Relaxed structures: TlBi2

In TlBi2, every Bi atom was replaced by In or Pb. Each began in the structure of TlBi2, and the atoms and the lattice relaxed within its symmetry.

TlBi2 (P6/mmm), relaxed in revPBE (Quantum ESPRESSO):
{"group": "P6/mmm", "cell": {"a": 5.776, "c": 3.465}, "sites": [["Bi", "2d", "1/3", "2/3", 0.5], ["Tl", "1a", 0, 0, 0]]}

TlBi2 (P6/mmm), relaxed in r2SCAN (VASP):
{"group": "P6/mmm", "cell": {"a": 5.708, "c": 3.422}, "sites": [["Bi", "2d", "1/3", "2/3", 0.5], ["Tl", "1a", 0, 0, 0]]}

TlBi2 (P6/mmm), relaxed in vdW-DF-cx (SIESTA):
{"group": "P6/mmm", "cell": {"a": 5.706, "c": 3.401}, "sites": [["Bi", "2d", "1/3", "2/3", 0.5], ["Tl", "1a", 0, 0, 0]]}

TlIn2 (P6/mmm), unstable to distortion according to a learned potential, relaxed in PBE (VASP):
{"group": "P6/mmm", "cell": {"a": 5.444, "c": 3.399}, "sites": [["In", "2d", "1/3", "2/3", 0.5], ["Tl", "1a", 0, 0, 0]]}

TlIn2 (P6/mmm), unstable to distortion according to a learned potential, relaxed in revPBE (Quantum ESPRESSO):
{"group": "P6/mmm", "cell": {"a": 5.501, "c": 3.434}, "sites": [["In", "2d", "1/3", "2/3", 0.5], ["Tl", "1a", 0, 0, 0]]}

TlIn2 (P6/mmm), unstable to distortion according to a learned potential, relaxed in r2SCAN (VASP):
{"group": "P6/mmm", "cell": {"a": 5.382, "c": 3.357}, "sites": [["In", "2d", "1/3", "2/3", 0.5], ["Tl", "1a", 0, 0, 0]]}

TlIn2 (P6/mmm), unstable to distortion according to a learned potential, relaxed in vdW-DF-cx (SIESTA):
{"group": "P6/mmm", "cell": {"a": 5.364, "c": 3.329}, "sites": [["In", "2d", "1/3", "2/3", 0.5], ["Tl", "1a", 0, 0, 0]]}

TlPb2 (P6/mmm), relaxed in PBE (VASP):
{"group": "P6/mmm", "cell": {"a": 5.693, "c": 3.424}, "sites": [["Pb", "2d", "1/3", "2/3", 0.5], ["Tl", "1a", 0, 0, 0]]}

TlPb2 (P6/mmm), relaxed in revPBE (Quantum ESPRESSO):
{"group": "P6/mmm", "cell": {"a": 5.744, "c": 3.464}, "sites": [["Pb", "2d", "1/3", "2/3", 0.5], ["Tl", "1a", 0, 0, 0]]}

TlPb2 (P6/mmm), relaxed in r2SCAN (VASP):
{"group": "P6/mmm", "cell": {"a": 5.643, "c": 3.385}, "sites": [["Pb", "2d", "1/3", "2/3", 0.5], ["Tl", "1a", 0, 0, 0]]}

TlPb2 (P6/mmm), relaxed in vdW-DF-cx (SIESTA):
{"group": "P6/mmm", "cell": {"a": 5.634, "c": 3.365}, "sites": [["Pb", "2d", "1/3", "2/3", 0.5], ["Tl", "1a", 0, 0, 0]]}

TlIn2 (P6/mmm), held on the lattice of TlBi2, relaxed in PBE (VASP):
{"group": "P6/mmm", "cell": {"a": 5.739, "c": 3.439}, "sites": [["In", "2d", "1/3", "2/3", 0.5], ["Tl", "1a", 0, 0, 0]]}

TlIn2 (P6/mmm), held on the lattice of TlBi2, relaxed in revPBE (Quantum ESPRESSO):
{"group": "P6/mmm", "cell": {"a": 5.777, "c": 3.465}, "sites": [["In", "2d", "1/3", "2/3", 0.5], ["Tl", "1a", 0, 0, 0]]}

TlIn2 (P6/mmm), held on the lattice of TlBi2, relaxed in r2SCAN (VASP):
{"group": "P6/mmm", "cell": {"a": 5.708, "c": 3.422}, "sites": [["In", "2d", "1/3", "2/3", 0.5], ["Tl", "1a", 0, 0, 0]]}

TlIn2 (P6/mmm), held on the lattice of TlBi2, relaxed in vdW-DF-cx (SIESTA):
{"group": "P6/mmm", "cell": {"a": 5.706, "c": 3.401}, "sites": [["In", "2d", "1/3", "2/3", 0.5], ["Tl", "1a", 0, 0, 0]]}
